Relaxed structures: TaW3C4

In TaW3C4, one C atom in 16 (next to 2 Ta and 4 W) was replaced by B, O or Se. All runs used one cell of 32 atoms, in which the atoms and the lattice relaxed.

TaW3C4 (Pmm2), relaxed in PBEsol (VASP):
{"group": "Pmm2", "cell": {"a": 2.926, "b": 5.685, "c": 5.075}, "sites": [["C", "2g", 0, 0.2482, 0.6631], ["C", "2h", 0.5, 0.2414, 0.1702], ["Ta", "1b", 0, 0.5, 0.9998], ["W", "1a", 0, 0, 0.0013], ["W", "1c", 0.5, 0, 0.4984], ["W", "1d", 0.5, 0.5, 0.5006]]}

B substituting for C (next to 2 Ta and 4 W) in TaW3C4 (Pmm2), 1 in 16, relaxed in PBEsol (VASP):
32
Lattice="0 5.7012 5.0836 0 -5.6998 5.0821 5.8613 0.0007 5.0828" pbc="T T T"
W 0.002 -0.003 0.013
W 1.465 -0.001 2.537
W 2.946 0.011 5.075
Ta 0.004 2.853 5.089
Ta 2.926 2.853 5.089
C 1.465 -4.328 5.949
C 4.396 -1.373 5.945
C 1.465 1.37 5.948
C 1.465 4.327 5.95
B 1.465 -1.371 5.966
C 4.399 1.376 5.95
W 1.465 -2.855 7.639
W 4.39 -2.849 7.622
W 1.465 0.01 7.638
W 4.389 0 7.612
W 1.465 2.855 7.628
W 4.402 2.851 7.622
C 2.938 -4.282 8.447
C 2.936 1.422 8.448
C 5.854 1.419 8.448
C 0.002 -1.417 8.458
C 2.929 -1.417 8.458
C 5.858 -1.416 8.451
C 2.934 4.285 8.451
Ta 5.851 -2.864 10.155
W 2.928 -0.002 10.178
W 5.846 0.012 10.157
Ta 2.941 2.837 10.155
C 4.396 -1.372 11.028
C 4.393 1.377 11.033
W 4.403 0 12.695
C 5.856 1.423 13.531

O substituting for C (next to 2 Ta and 4 W) in TaW3C4 (Pmm2), 1 in 16, relaxed in PBEsol (VASP):
32
Lattice="0 5.698 5.0623 0 -5.701 5.0657 5.8392 -0.0015 5.064" pbc="T T T"
W 0.001 0 0.008
W 1.46 -0.003 2.527
W 2.936 0.021 5.059
C 1.46 -4.308 5.928
O 1.46 -1.403 5.911
C 4.369 -1.38 5.922
C 1.46 1.361 5.922
C 4.38 1.378 5.91
C 1.46 4.318 5.928
W 1.46 -2.874 7.63
W 4.378 -2.849 7.601
W 1.46 0.019 7.608
W 4.375 -0.002 7.584
W 1.46 2.851 7.603
W 4.381 2.851 7.6
C 2.927 -4.296 8.434
C 0.012 -1.411 8.414
C 2.907 -1.411 8.414
C 5.837 -1.41 8.43
C 0.002 1.406 8.432
C 2.918 1.406 8.432
C 5.832 1.404 8.433
C 2.922 4.289 8.428
Ta 2.921 -2.851 10.127
Ta 5.825 -2.869 10.119
W 2.919 -0.003 10.136
W 5.823 0.02 10.123
Ta 2.934 2.831 10.117
Ta 5.838 2.849 10.125
C 4.39 -1.382 10.986
C 4.379 1.377 10.974
W 4.384 -0.004 12.648

Se substituting for C (next to 2 Ta and 4 W) in TaW3C4 (Pmm2), 1 in 16, relaxed in PBEsol (VASP):
32
Lattice="0 5.7684 5.1253 0 -5.7647 5.1212 5.9045 0.0018 5.1232" pbc="T T T"
W 0.008 -0.01 0.025
W 1.476 -0.009 2.555
W 3.055 0.076 5.069
Ta 0.012 2.896 5.137
Ta 2.941 2.896 5.137
C 1.476 -4.374 6.002
Se 1.476 -1.422 5.989
C 4.438 -1.388 5.982
C 1.476 1.401 6.005
C 4.432 1.398 6.006
C 1.476 4.376 6.02
W 4.411 -2.87 7.676
W 4.417 -0.003 7.662
W 1.476 2.902 7.689
W 4.446 2.897 7.678
W 1.476 -2.961 7.8
W 1.476 0.088 7.796
C 2.979 -4.34 8.516
C 0.013 -1.42 8.543
C 2.94 -1.42 8.543
C 5.875 -1.42 8.505
C 2.976 1.433 8.509
C 5.878 1.426 8.518
C 2.982 4.346 8.507
Ta 5.805 -2.962 10.175
W 5.802 0.078 10.192
Ta 3.051 2.804 10.177
W 2.945 -0.007 10.271
C 4.419 -1.387 11.106
C 4.425 1.4 11.129
W 4.44 -0.001 12.785
C 5.881 1.435 13.632
